Relaxed structures: Te

One point defect at a time was put into pure Te: Te vacancy; Cu interstitial. The perfect cell has 27 atoms. Its lattice was held, and the atoms relaxed.

A neutral Cu interstitial in Te (P3121), 27-atom cell, relaxed in PBE+D3(BJ) (VASP):
28
Lattice="-6.4664 -3.7334 5.9748 0 7.4668 5.9748 -6.4664 3.7334 -5.9748" pbc="T T T"
Te -5.258 3.659 -4.084
Te -7.105 4.798 -1.993
Te -7.056 2.703 -0.001
Te -2.778 2.604 0.062
Te -4.908 6.467 0.128
Te -7.331 -0.038 1.902
Te -9.6 3.73 1.911
Te -3.13 -0.014 1.952
Te -0.963 3.736 1.969
Te -5.266 3.753 2.001
Te -7.435 7.487 1.989
Te -3.057 7.522 2.044
Cu -11.203 2.144 3.345
Te -4.948 1.093 3.946
Te -11.447 4.798 4.037
Te -7.116 4.806 4.002
Te -2.794 4.809 3.971
Te -9.248 8.536 3.986
Te -4.948 8.565 4.006
Te -9.028 0.933 4.058
Te -4.96 -1.015 5.896
Te -4.953 6.413 5.933
Te -0.69 6.422 5.915
Te -7.063 2.712 6.004
Te -2.795 2.722 5.973
Te -9.218 6.413 5.95
Te -5.22 3.748 7.955
Te -7.067 4.804 9.944
